Relaxed structures: MgZnO2

One point defect at a time was put into MgZnO2: O vacancy (next to 6 Mg); Mg vacancy; Zn vacancy. The perfect cell has 32 atoms. Its lattice was held, and the atoms relaxed.

A neutral Zn vacancy in MgZnO2 (R-3m), 32-atom cell, spin-polarized, relaxed in PBE (VASP):
{"group": "R3m", "cell": {"a": 6.074, "c": 29.724}, "sites": [["Mg", "3a", 0, 0, 0.3737], ["Mg", "3a", 0, 0, 0.6266], ["Mg", "9b", 0.0006, 0.5003, 0.374], ["Mg", "9b", 0.0073, 0.5037, 0.6234], ["O", "3a", 0, 0, 0.2517], ["O", "3a", 0, 0, 0.4992], ["O", "3a", 0, 0, 0.749], ["O", "3a", 0, 0, 0.9995], ["O", "9b", 0.0012, 0.5006, 0.0007], ["O", "9b", 0.0014, 0.5007, 0.7482], ["O", "9b", 0.0163, 0.5082, 0.2529], ["O", "9b", 0.1771, 0.3543, 0.8307], ["Zn", "3a", 0, 0, 0.1226], ["Zn", "9b", 0.1687, 0.3374, 0.2107], ["Zn", "9b", 0.1701, 0.3402, 0.46]]}
